Relaxed structures: YSc2InN4

In YSc2InN4, one In atom in 4 was replaced by Hg or Pb. All runs used one cell of 32 atoms, in which the atoms and the lattice relaxed.

Hg substituting for In in YSc2InN4 (Imma), 1 in 4, spin-polarized, relaxed in r2SCAN (VASP):
{"group": "P2/m", "cell": {"a": 6.61, "b": 6.565, "c": 9.337, "beta": 90.18}, "sites": [["Hg", "1a", 0, 0, 0], ["In", "1d", 0.5, 0, 0], ["In", "1f", 0, 0.5, 0.5], ["In", "1h", 0.5, 0.5, 0.5], ["N", "2m", 0.0122, 0, 0.732], ["N", "2m", 0.4903, 0, 0.744], ["N", "2n", 0.0105, 0.5, 0.7586], ["N", "2n", 0.4907, 0.5, 0.755], ["N", "4o", 0.2514, 0.2432, 0.5049], ["N", "4o", 0.2585, 0.2662, 0.9938], ["Sc", "1b", 0, 0.5, 0], ["Sc", "1c", 0, 0, 0.5], ["Sc", "1e", 0.5, 0.5, 0], ["Sc", "1g", 0.5, 0, 0.5], ["Sc", "4o", 0.2509, 0.2501, 0.7494], ["Y", "4o", 0.2485, 0.2494, 0.2491]]}

Hg substituting for In in YSc2InN4 (Imma), 1 in 4, spin-polarized, relaxed in PBEsol (VASP):
{"group": "P2/m", "cell": {"a": 6.568, "b": 6.515, "c": 9.27, "beta": 90.16}, "sites": [["Hg", "1a", 0, 0, 0], ["In", "1d", 0.5, 0, 0], ["In", "1f", 0, 0.5, 0.5], ["In", "1h", 0.5, 0.5, 0.5], ["N", "2m", 0.0125, 0, 0.7319], ["N", "2m", 0.4899, 0, 0.7433], ["N", "2n", 0.0107, 0.5, 0.7595], ["N", "2n", 0.4905, 0.5, 0.7558], ["N", "4o", 0.2513, 0.2418, 0.505], ["N", "4o", 0.2581, 0.2672, 0.9936], ["Sc", "1b", 0, 0.5, 0], ["Sc", "1c", 0, 0, 0.5], ["Sc", "1e", 0.5, 0.5, 0], ["Sc", "1g", 0.5, 0, 0.5], ["Sc", "4o", 0.2508, 0.2501, 0.7497], ["Y", "4o", 0.2485, 0.2493, 0.2489]]}

Pb substituting for In in YSc2InN4 (Imma), 1 in 4, relaxed in r2SCAN (VASP):
{"group": "P2/m", "cell": {"a": 6.626, "b": 6.604, "c": 9.352, "beta": 90.14}, "sites": [["In", "1d", 0.5, 0, 0], ["In", "1f", 0, 0.5, 0.5], ["In", "1h", 0.5, 0.5, 0.5], ["N", "2m", 0.0116, 0, 0.7339], ["N", "2m", 0.4908, 0, 0.7438], ["N", "2n", 0.0103, 0.5, 0.7565], ["N", "2n", 0.4906, 0.5, 0.7535], ["N", "4o", 0.2514, 0.2426, 0.5051], ["N", "4o", 0.2567, 0.2676, 0.9939], ["Pb", "1a", 0, 0, 0], ["Sc", "1b", 0, 0.5, 0], ["Sc", "1c", 0, 0, 0.5], ["Sc", "1e", 0.5, 0.5, 0], ["Sc", "1g", 0.5, 0, 0.5], ["Sc", "4o", 0.2515, 0.252, 0.7475], ["Y", "4o", 0.2505, 0.251, 0.2512]]}

Pb substituting for In in YSc2InN4 (Imma), 1 in 4, relaxed in PBEsol (VASP):
{"group": "P2/m", "cell": {"a": 6.579, "b": 6.553, "c": 9.284, "beta": 90.14}, "sites": [["In", "1d", 0.5, 0, 0], ["In", "1f", 0, 0.5, 0.5], ["In", "1h", 0.5, 0.5, 0.5], ["N", "2m", 0.0121, 0, 0.7341], ["N", "2m", 0.4905, 0, 0.7428], ["N", "2n", 0.0106, 0.5, 0.7575], ["N", "2n", 0.4904, 0.5, 0.7548], ["N", "4o", 0.2512, 0.2414, 0.5052], ["N", "4o", 0.256, 0.2679, 0.9937], ["Pb", "1a", 0, 0, 0], ["Sc", "1b", 0, 0.5, 0], ["Sc", "1c", 0, 0, 0.5], ["Sc", "1e", 0.5, 0.5, 0], ["Sc", "1g", 0.5, 0, 0.5], ["Sc", "4o", 0.2515, 0.252, 0.7475], ["Y", "4o", 0.2506, 0.251, 0.2512]]}
